Crystal record: CuPd3 (Pm-3m)

This crystal was built from Pd (Fm-3m) by replacing 25% of the Pd by Cu in an ordered pattern.

Quantum ESPRESSO relaxed the cell in PBE, with GBRV 1.5 ultrasoft PBE pseudopotentials, cutoffs of 45 Ry for the orbitals and 360 Ry for the density, and Gaussian smearing of 0.1 eV.

Computing times, on virtual CPUs of a shared server
Method | k-points | One run
PBE (Quantum ESPRESSO) | 9×9×9 | 69 s on 1 CPU
One run is the wall time to compute the 4-atom cell from scratch, at fixed geometry with those k-points, plus any analysis of its bands, orbitals and charges, which differs between methods.

The plasma energy is the unscreened one, from the bands' slopes on the Fermi surface, which was sampled on a fine grid of its own, and not on the k-mesh. It is not the plasmon's energy, which is shifted by transitions between bands. Among metals that have been measured, Drude fits to optical data mostly come within 10% of such values for simple and noble metals. They are up to about 40% lower for transition metals and their compounds, and lower still for strongly correlated ones. The product ρλ of resistivity and mean free path follows from the Fermi surface alone, which was sampled on a fine grid of its own, and not on the k-mesh. It assumes one mean free path λ for all electrons, and gives neither ρ nor λ by itself. The smaller it is, the less resistivity a thin film's or wire's surfaces add. As a guide to real films it is rough: among metals that have been measured, fits to resistivity against thickness match it for some, and are larger for most, at times tenfold.

data_CuPd3
_symmetry_space_group_name_H-M 'Pm-3m'
_symmetry_Int_Tables_number 221
_cell_length_a 3.877
_cell_length_b 3.877
_cell_length_c 3.877
_cell_angle_alpha 90
_cell_angle_beta 90
_cell_angle_gamma 90
loop_
_atom_site_label
_atom_site_fract_x
_atom_site_fract_y
_atom_site_fract_z
Cu1 0 0 0
Pd1 0 0.5 0.5

Property | PBE
Formation energy (eV/atom) | −0.065
Volume per atom (Å³) | 14.57
Drude plasma energy (mean over directions), in eV | 6.48
Resistivity times mean free path, ρλ (mean over directions), in 10⁻¹⁶ Ω m² | 6.30

It has no band gap in PBE, and the states at the Fermi level are mainly Pd d.

At 0 K, PBE finds no imaginary vibration at the zone centre. Its PBE energy of mixing from Pd and Cu in the Fm-3m structure is −65 meV/atom.